Computed properties of Sr2CoAl (R3m)

This crystal was built from Sr2PdAl (R3m) by replacing Pd by Co.

How was it computed?
r2SCAN: meta-GGA DFT (our DFT code), gave the structure
HSE06: hybrid DFT (our DFT code), relaxed for itself
PBEsol: plane-wave DFT (our DFT code), relaxed for itself
PET-OMat-S: machine-learned potential, relaxed for itself

Computing times, on virtual CPUs of a shared AMD EPYC server
Method | k-points | One run
r2SCAN (our DFT code) | 10×10×10 | 84 s on 1 CPU
PBEsol (our DFT code) | 10×10×10 | 44 s on 1 CPU
MS2 (VASP) | 10×10×10 | not given
HSE06 (our DFT code) | 8×8×8 | 54 s on 6 CPUs
PET-OMat-S | n/a | under 1 s on 1 CPU
PBEsol+DMFT (w2dynamics) | 10×10×10 | not given
One run is the wall time to compute the 4-atom cell from scratch, at fixed geometry with those k-points, plus any analysis of its bands, orbitals and charges, which differs between methods. DMFT's k-points and times are for primitive cells, which can have fewer atoms, and one run covers its bands and all the iterations of its loop.

The properties listed below are for a state with no moment on Co. The Fermi velocity is from interpolated bands, which at times puts it 10 to 20% too low. HSE06 tends to make a metal's bands too wide and its moments too large, so a GGA is often nearer to measurement. The density of states is a broadened average over interpolated bands, and can be 20% or more from the value at the Fermi level itself.

Where are the atoms?
data_Sr2CoAl
_symmetry_space_group_name_H-M 'R3m'
_symmetry_Int_Tables_number 160
_cell_length_a 4.195
_cell_length_b 4.195
_cell_length_c 25.158
_cell_angle_alpha 90
_cell_angle_beta 90
_cell_angle_gamma 120
loop_
_atom_site_label
_atom_site_fract_x
_atom_site_fract_y
_atom_site_fract_z
Al1 0 0 0.7545
Sr1 0 0 0.0013
Sr2 0 0 0.1743
Co1 0 0 0.421

What does the calculation predict?
Property | r2SCAN | HSE06 | PBEsol | PET-OMat-S
Formation energy (eV/atom) | 0.052 | 0.180 | −0.016 | −0.048
Volume per atom (Å³) | 31.95 | 31.58 | 30.60 | 31.90
Bulk modulus (GPa) | 25 | 26 | 25 | 30
Density of states at E_F (states/eV per atom) | 0.84 | 0.60 | 0.86 | n/a
Shear modulus (GPa) | 8 | 6 | 8 | 7
Debye temperature from elasticity (K) | 162 | 145 | 156 | 156
Highest phonon at Γ (cm⁻¹) | n/a | n/a | 315 | 293
Mean Fermi velocity (10⁵ m/s) | 3.1 | 4.1 | 2.9 | n/a

It has no band gap in r2SCAN. It has none in HSE06 either. Dynamical mean-field theory (PBEsol+DMFT in w2dynamics; U = 7.3 eV and J = 0.88 eV on Co d) describes the paramagnet at 600 K. Such results depend on U and J. The paramagnet is a Fermi liquid. It has a mass enhancement of 1.2 and no large unscreened d moment.

What is known of its stability?
At 0 K, PBEsol finds no imaginary vibration at the zone centre. In r2SCAN it is unstable against its elements.